Crystal record: FePtLiNi (Pmmm)

FePtLiNi was built from FePtPdNi (Pmmm; itself made from Ni3Fe by substitution) by replacing Pd by Li.

Method
PBE: plane-wave DFT (VASP), gave the structure
r2SCAN: meta-GGA DFT (VASP), at the PBE geometry

Computing times, on virtual CPUs of a shared server
Method | k-points | One run
PBE (VASP) | 10×11×10 | 2.5 min on 2 CPUs
r2SCAN (VASP) | 10×11×10 | 7.2 min on 6 CPUs
One run is the wall time to compute the 4-atom cell from scratch, at fixed geometry with those k-points, plus any analysis of its bands, orbitals and charges, which differs between methods.

The density of states is a broadened average over interpolated bands, and can be 20% or more from the value at the Fermi level itself. The Fermi velocity is from interpolated bands, which at times puts it 10 to 20% too low. Bulk FePtLiNi was computed with parallel spins. At its relaxed geometry under PBE, the lower of two antiparallel starts ends within 15 meV per magnetic atom, so the true order is left open.

Structure
The crystal is orthorhombic (Pmmm). Its primitive cell in extended XYZ format, in Å:
4
Lattice="0 0 -3.403 0 3.939 0 3.7521 0 0" pbc="T T T"
Fe 0 0 0
Ni 1.876 0 -1.702
Li 1.876 1.969 0
Pt 0 1.969 -1.702

Properties
Property | PBE | r2SCAN
Formation energy (eV/atom) | −0.195 | n/a
Spin moment per atom (μB) | 0.99 | 1.03
Volume per atom (Å³) | 12.57 | n/a
Density of states at E_F (states/eV per atom) | 0.71 | 0.56
Mean Fermi velocity (10⁵ m/s) | 3.5 | 4.5

It has no band gap in PBE, and the states at the Fermi level are mainly Fe d and Ni d. The machine-learned potential SevenNet-0 has no result, as it relaxes the crystal to another structure.